Tetragonal KMn2Nb3O10 from first principles

The starting structure is that of RbCa2Nb3O10 (P4/mmm), with Ca replaced by Mn, and Rb replaced by K.

Method
VASP relaxed the atoms and the lattice in PBE+U, with PBE PAW potentials (O, K_sv, Mn_pv, Nb_pv), a 520 eV cutoff, Gaussian smearing of 0.05 eV, U = 3.9 eV on Mn d and 6×6×2 k-points along the computed cell's own vectors. r2SCAN was run once at that geometry, with no U, from the same starting spins. The spins are collinear and spin–orbit coupling is left out, so no moment has an orbital part. An atom's moment is the part within a sphere round it, so the atoms' moments needn't add up to the cell's. In a test, such moments on V to Ni lay typically 0.2 to 0.4 μB from measured ordered moments. In a test, a search of spin orders like the one below ended with antiparallel spins for three in four known antiferromagnets, and with parallel ones for seven in eight ferromagnets.

Computing times, on virtual CPUs of a shared Intel Xeon server
Method | k-points | Work | Runs | Total CPU time
PBE+U (VASP) | 6×6×2 | 1 cell of 16 atoms, relaxed | 3 | 38 min
r2SCAN (VASP) | 6×6×2 | 1 cell of 16 atoms, fixed geometry | 1 | 37 min
A total includes any relaxation, mostly from another method's geometry, and further runs for band edges, spin states, other properties or references, whose cells and meshes can differ.

A machine-learned potential finds that the relaxed structure, once disturbed, distorts and gains about 124 meV per atom or more. The PBE+U formation energy is against the pure elements, each relaxed by the same method but with no U on Mn. It includes the fitted corrections of Wang et al. (2021) that the Materials Project uses: −0.687 eV for each O and −1.668 eV for each Mn. In a test on known compounds, such values lay typically 0.05 eV per atom from measured enthalpies, and over 0.18 in one case of ten. It doesn't show whether the crystal is stable against other compounds.

Results
Property | Method and value
Net spin moment of the 16-atom cell | PBE+U gives 10.00 μB, r2SCAN gives 10.00 μB
Formation energy | PBE+U gives −2.567 eV/atom
Volume | PBE+U gives 14.70 Å³ per atom

In PBE+U the state given has parallel spins, and a gap at the computed k-points. Its spins started with sizes of 5 μB on Mn and 0.6 μB on Nb. The crystal was first relaxed from a start with parallel spins, and one other pattern of signs was then tried at that geometry. The first state is the one given. The other had antiparallel spins that cancel, and lay within 1 meV per atom of Mn of it, above or below. So small a difference leaves the true order open. The relaxation kept the symmetry of the atoms and their starting spins. Any distortions of under 0.02 Å were then averaged out.

Structure
The crystal is tetragonal (P4/mmm). Its 16-atom cell in POSCAR format:
KMn2Nb3O10
1.0
3.9469 0 0
0 3.9469 0
0 0 15.1002
O K Mn Nb
10 1 2 3
Direct
0 0 0.6002
0 0 0.3998
0.5 0 0.7482
0 0.5 0.7482
0.5 0 0.2518
0 0.5 0.2518
0 0.5 0
0.5 0 0
0 0 0.1317
0 0 0.8683
0.5 0.5 0.5
0.5 0.5 0.842
0.5 0.5 0.158
0 0 0
0 0 0.2799
0 0 0.7201

Spin moments in μB, in the same order of atoms:
PBE+U: 0.00 0.00 0.03 0.03 0.03 0.03 0.01 0.01 0.02 0.02 0.00 4.68 4.68 0.00 0.00 0.00
r2SCAN: 0.00 0.00 0.04 0.04 0.04 0.04 0.02 0.02 0.03 0.03 0.00 4.62 4.62 0.00 0.00 0.00